Relaxed structures: Cd4ZnSe2Te3

Films of Cd4ZnSe2Te3 with (010) faces were cut to different thicknesses. Each has the bulk's composition, and bare surfaces. Indices refer to the conventional cell of the ordered crystal (Imm2). The in-plane lattice was held at the bulk's, and all atoms relaxed.

Cd4ZnSe2Te3 (Imm2), relaxed in HSE06:
{"group": "Imm2", "cell": {"a": 4.464, "b": 4.465, "c": 31.539}, "sites": [["Cd", "2a", 0, 0, 0.0015], ["Cd", "2a", 0, 0, 0.4074], ["Cd", "2a", 0, 0, 0.5954], ["Cd", "2a", 0, 0, 0.7987], ["Se", "2b", 0, 0.5, 0.5483], ["Se", "2b", 0, 0.5, 0.9546], ["Te", "2b", 0, 0.5, 0.15], ["Te", "2b", 0, 0.5, 0.3531], ["Te", "2b", 0, 0.5, 0.744], ["Zn", "2a", 0, 0, 0.1969]]}

The (010) surface of Cd4ZnSe2Te3 (Imm2), 4.4 Å film, relaxed in HSE06:
20
Lattice="31.5393 0 0 0 4.4643 0 0 0 15.2085" pbc="T T F"
Te 20.791 0 6.137
Te 8.298 0 6.15
Te 26.829 0 6.173
Se 1.822 0 6.452
Se 14.384 0 6.466
Zn 9.276 2.232 7.171
Cd 28.101 2.232 7.197
Cd 15.466 2.232 7.305
Cd 21.977 2.232 7.264
Cd 2.867 2.232 7.35
Cd 6.207 0 7.945
Cd 18.636 0 7.858
Cd 31.236 0 7.904
Cd 12.332 0 8.011
Zn 25.046 0 8.037
Se 30.153 2.232 8.743
Se 17.592 2.232 8.757
Te 11.06 2.232 9.036
Te 5.021 2.232 9.072
Te 24.067 2.232 9.058

The (010) surface of Cd4ZnSe2Te3 (Imm2), 4.4 Å film, relaxed in PBEsol:
20
Lattice="31.1701 0 0 0 4.4157 0 0 0 15.2085" pbc="T T F"
Te 8.215 0 6.142
Te 20.553 0 6.143
Te 26.51 0 6.17
Se 1.797 0 6.429
Se 14.213 0 6.446
Zn 9.166 2.208 7.181
Cd 27.769 2.208 7.214
Cd 15.281 2.208 7.319
Cd 21.724 2.208 7.288
Cd 2.829 2.208 7.357
Cd 6.139 0 7.92
Cd 18.414 0 7.852
Cd 30.866 0 7.889
Cd 12.184 0 7.995
Zn 24.751 0 8.027
Se 17.382 2.208 8.779
Se 29.798 2.208 8.762
Te 10.925 2.208 9.038
Te 4.968 2.208 9.066
Te 23.8 2.208 9.067

The (010) surface of Cd4ZnSe2Te3 (Imm2), 4.4 Å film, relaxed in r2SCAN:
20
Lattice="31.4726 0 0 0 4.4557 0 0 0 15.2085" pbc="T T F"
Te 8.303 0 6.144
Te 20.755 0 6.138
Te 26.763 0 6.17
Se 1.818 0 6.44
Se 14.353 0 6.457
Zn 9.256 2.228 7.177
Cd 28.029 2.228 7.215
Cd 15.426 2.228 7.319
Cd 21.936 2.228 7.282
Cd 2.855 2.228 7.357
Cd 6.199 0 7.926
Cd 18.592 0 7.851
Cd 31.162 0 7.889
Cd 12.293 0 7.994
Zn 24.993 0 8.032
Se 17.555 2.228 8.769
Se 30.09 2.228 8.751
Te 11.027 2.228 9.039
Te 5.019 2.228 9.071
Te 24.039 2.228 9.064

The (010) surface of Cd4ZnSe2Te3 (Imm2), 6.6 Å film, relaxed in HSE06:
30
Lattice="31.5393 0 0 0 4.4643 0 0 0 17.4169" pbc="T T F"
Te 20.382 0 6.201
Te 8.085 0 6.257
Te 26.765 0 6.348
Se 1.485 0 6.379
Se 14.315 0 6.404
Cd 2.733 2.232 6.884
Zn 9.28 2.232 6.933
Cd 15.545 2.232 6.941
Cd 21.838 2.232 6.886
Cd 28.24 2.232 6.972
Cd 0.199 0 8.708
Cd 6.645 0 8.708
Cd 12.983 0 8.708
Cd 19.042 0 8.708
Zn 25.517 0 8.708
Te 4.862 2.232 8.708
Te 11.204 2.232 8.708
Se 17.491 2.232 8.708
Te 23.956 2.232 8.708
Se 30.202 2.232 8.708
Cd 28.24 2.232 10.445
Cd 2.733 2.232 10.533
Zn 9.28 2.232 10.484
Cd 15.545 2.232 10.476
Cd 21.838 2.232 10.531
Se 1.485 0 11.038
Se 14.315 0 11.013
Te 26.765 0 11.069
Te 8.085 0 11.159
Te 20.382 0 11.216

The (010) surface of Cd4ZnSe2Te3 (Imm2), 6.6 Å film, relaxed in PBEsol:
30
Lattice="31.1701 0 0 0 4.4157 0 0 0 17.4169" pbc="T T F"
Te 20.128 0 6.21
Te 7.991 0 6.265
Se 1.462 0 6.378
Se 14.125 0 6.402
Te 26.437 0 6.365
Cd 2.697 2.208 6.941
Cd 21.563 2.208 6.946
Zn 9.159 2.208 6.979
Cd 15.341 2.208 6.994
Cd 27.899 2.208 7.03
Cd 0.234 0 8.708
Cd 6.606 0 8.708
Cd 12.847 0 8.708
Cd 18.842 0 8.708
Zn 25.233 0 8.708
Te 4.839 2.208 8.708
Te 11.085 2.208 8.708
Se 17.303 2.208 8.708
Te 23.697 2.208 8.708
Se 29.881 2.208 8.708
Zn 9.159 2.208 10.438
Cd 15.341 2.208 10.423
Cd 27.899 2.208 10.387
Cd 2.697 2.208 10.476
Cd 21.563 2.208 10.471
Se 1.462 0 11.039
Se 14.125 0 11.015
Te 26.437 0 11.052
Te 7.991 0 11.152
Te 20.128 0 11.207

The (010) surface of Cd4ZnSe2Te3 (Imm2), 6.6 Å film, relaxed in r2SCAN:
30
Lattice="31.4726 0 0 0 4.4557 0 0 0 17.4169" pbc="T T F"
Te 20.329 0 6.193
Te 8.084 0 6.253
Se 1.478 0 6.371
Se 14.277 0 6.398
Te 26.699 0 6.355
Cd 2.718 2.228 6.909
Cd 21.778 2.228 6.912
Zn 9.252 2.228 6.956
Cd 15.501 2.228 6.963
Cd 28.173 2.228 7
Cd 0.218 0 8.708
Cd 6.659 0 8.708
Cd 12.963 0 8.708
Cd 19.014 0 8.708
Zn 25.468 0 8.708
Te 4.868 2.228 8.708
Te 11.179 2.228 8.708
Se 17.462 2.228 8.708
Te 23.917 2.228 8.708
Se 30.157 2.228 8.708
Cd 28.173 2.228 10.417
Cd 2.718 2.228 10.508
Zn 9.252 2.228 10.461
Cd 15.501 2.228 10.454
Cd 21.778 2.228 10.504
Se 1.478 0 11.046
Se 14.277 0 11.019
Te 26.699 0 11.062
Te 8.084 0 11.164
Te 20.329 0 11.224

The (010) surface of Cd4ZnSe2Te3 (Imm2), 8.8 Å film, relaxed in HSE06:
40
Lattice="31.5393 0 0 0 4.4643 0 0 0 19.6254" pbc="T T F"
Te 20.367 0 6.121
Te 8.148 0 6.172
Se 1.447 0 6.319
Te 26.819 0 6.302
Se 14.334 0 6.379
Cd 2.648 2.232 6.945
Zn 9.252 2.232 7.002
Cd 21.752 2.232 6.97
Cd 15.483 2.232 7.094
Cd 28.188 2.232 7.165
Cd 6.529 0 8.467
Cd 12.832 0 8.525
Cd 18.929 0 8.524
Zn 25.394 0 8.505
Cd 0.105 0 8.576
Te 4.799 2.232 8.712
Te 23.889 2.232 8.738
Te 11.112 2.232 8.831
Se 17.436 2.232 8.824
Se 30.16 2.232 8.855
Se 1.667 0 10.801
Se 14.39 0 10.77
Te 26.881 0 10.795
Te 8.12 0 10.887
Te 20.569 0 10.914
Cd 15.875 2.232 11.049
Cd 3.159 2.232 11.101
Zn 9.624 2.232 11.12
Cd 28.602 2.232 11.1
Cd 22.299 2.232 11.158
Cd 12.418 0 12.46
Cd 31.253 0 12.531
Zn 25.022 0 12.624
Cd 5.982 0 12.655
Cd 18.418 0 12.681
Se 30.103 2.232 13.247
Te 11.049 2.232 13.323
Se 17.217 2.232 13.306
Te 4.597 2.232 13.505
Te 23.918 2.232 13.453

The (010) surface of Cd4ZnSe2Te3 (Imm2), 8.8 Å film, relaxed in PBEsol:
40
Lattice="31.1701 0 0 0 4.4157 0 0 0 19.6254" pbc="T T F"
Te 20.12 0 6.132
Te 8.054 0 6.196
Se 1.425 0 6.325
Te 26.501 0 6.324
Se 14.151 0 6.396
Cd 2.604 2.208 7.014
Cd 21.477 2.208 7.031
Zn 9.126 2.208 7.059
Cd 15.275 2.208 7.17
Cd 27.843 2.208 7.234
Cd 6.474 0 8.487
Cd 12.682 0 8.54
Cd 18.725 0 8.529
Zn 25.103 0 8.511
Cd 0.122 0 8.58
Te 4.758 2.208 8.738
Te 23.625 2.208 8.75
Se 17.249 2.208 8.846
Te 10.978 2.208 8.859
Se 29.824 2.208 8.88
Se 14.239 0 10.745
Se 1.664 0 10.779
Te 26.563 0 10.766
Te 8.04 0 10.876
Te 20.343 0 10.887
Cd 15.707 2.208 11.046
Cd 3.14 2.208 11.096
Zn 9.518 2.208 11.114
Cd 22.059 2.208 11.138
Cd 28.267 2.208 11.085
Cd 12.258 0 12.392
Cd 30.86 0 12.455
Cd 5.892 0 12.594
Cd 18.189 0 12.611
Zn 24.711 0 12.567
Se 29.736 2.208 13.23
Te 10.916 2.208 13.301
Se 17.01 2.208 13.3
Te 23.639 2.208 13.429
Te 4.535 2.208 13.493

The (010) surface of Cd4ZnSe2Te3 (Imm2), 8.8 Å film, relaxed in r2SCAN:
40
Lattice="31.4726 0 0 0 4.4557 0 0 0 19.6254" pbc="T T F"
Te 20.311 0 6.109
Te 8.152 0 6.177
Se 1.437 0 6.311
Te 26.758 0 6.307
Se 14.303 0 6.375
Cd 2.623 2.228 6.978
Zn 9.226 2.228 7.028
Cd 21.684 2.228 6.994
Cd 15.436 2.228 7.129
Cd 28.116 2.228 7.202
Cd 6.538 0 8.475
Cd 12.805 0 8.522
Cd 18.899 0 8.524
Zn 25.344 0 8.502
Cd 0.111 0 8.574
Te 4.8 2.228 8.715
Te 23.85 2.228 8.728
Te 11.082 2.228 8.843
Se 17.409 2.228 8.836
Se 30.105 2.228 8.87
Se 1.673 0 10.79
Se 14.369 0 10.756
Te 26.819 0 10.783
Te 8.114 0 10.897
Te 20.536 0 10.91
Cd 3.163 2.228 11.102
Zn 9.608 2.228 11.124
Cd 15.848 2.228 11.052
Cd 28.542 2.228 11.104
Cd 22.274 2.228 11.15
Cd 12.38 0 12.424
Cd 31.173 0 12.496
Cd 5.948 0 12.632
Cd 18.36 0 12.647
Zn 24.962 0 12.597
Te 11.022 2.228 13.319
Se 17.173 2.228 13.314
Se 30.039 2.228 13.25
Te 23.888 2.228 13.449
Te 4.575 2.228 13.517
